TiWCN (Cm)

TiWCN was built from TiNbCN (Cm; itself made from TiN by substitution) by replacing Nb by W.

Method
VASP relaxed the cell in PBEsol, with PBE PAW potentials (C, N, Ti_sv, W_sv), a 520 eV cutoff, Gaussian smearing of 0.1 eV. A copy was also relaxed with the machine-learned potential PET-MAD-S 1.6.

Computing times, on virtual CPUs of a shared server
Method | k-points | One run
PBEsol (VASP) | 10×5×10 | 2 min on 8 CPUs
SCAN (VASP) | 10×5×10 | 2.6 min on 8 CPUs
PET-MAD-S 1.6 | n/a | under 1 s on 1 CPU
One run is the wall time to compute the 12-atom cell from scratch, at fixed geometry with those k-points, plus any analysis of its bands, orbitals and charges, which differs between methods.

A machine-learned potential finds that this structure, once disturbed, distorts and gains at least 17 meV per atom. The density of states is a broadened average over interpolated bands, and can be 20% or more from the value at the Fermi level itself. The formation energy's elemental references include diamond-cubic C.

Structure
The crystal is monoclinic (Cm). Its primitive cell in fractional coordinates:
a, b, c = 3.024, 6.077, 6.803 Å; α, β, γ = 102.6°, 102.84°, 90°
C 0.4974 0.2542 0.9948
C 0.1694 0.0775 0.3388
C 0.5022 0.7498 0.0043
N 0.1691 0.5829 0.3382
N 0.8312 0.4135 0.6624
N 0.8329 0.9148 0.6657
Ti 0.6614 0.8376 0.3228
Ti 0.9971 0.5019 0.9941
Ti 0.3331 0.1805 0.6662
W 0.0043 0.0064 0.0085
W 0.3423 0.666 0.6846
W 0.6598 0.315 0.3195

Properties
Property | Method and value
Formation energy (eV/atom) | PBEsol gives −0.791, PET-MAD-S 1.6 gives −0.768
Volume per atom (Å³) | PBEsol gives 9.90, PET-MAD-S 1.6 gives 10.13
Bulk modulus (GPa) | PET-MAD-S 1.6 gives 258
Density of states within 0.4 eV of E_F (states/eV per atom) | PBEsol gives 0.41

It has no band gap in PBEsol, and the states at the Fermi level are mainly W d and Ti d.

Stability
At 0 K, PET-MAD-S 1.6 finds it unstable, with imaginary vibration in a supercell of 24 atoms (down to 231i cm⁻¹).